Relaxed structures: MoReS2Se2

In MoReS2Se2, every Mo atom was replaced by V, Nb or W. Each began in the structure of MoReS2Se2, and the atoms and the lattice relaxed within its symmetry.

VReS2Se2 (P3m1), held on the lattice of MoReS2Se2, spin-polarized, relaxed in PBE+D3(BJ):
{"group": "P3m1", "cell": {"a": 3.182, "c": 12.427}, "sites": [["Re", "1b", "1/3", "2/3", 0.2631], ["S", "1a", 0, 0, 0.3842], ["S", "1b", "1/3", "2/3", 0.6232], ["Se", "1a", 0, 0, 0.1191], ["Se", "1b", "1/3", "2/3", 0.8717], ["V", "1a", 0, 0, 0.7387]]}
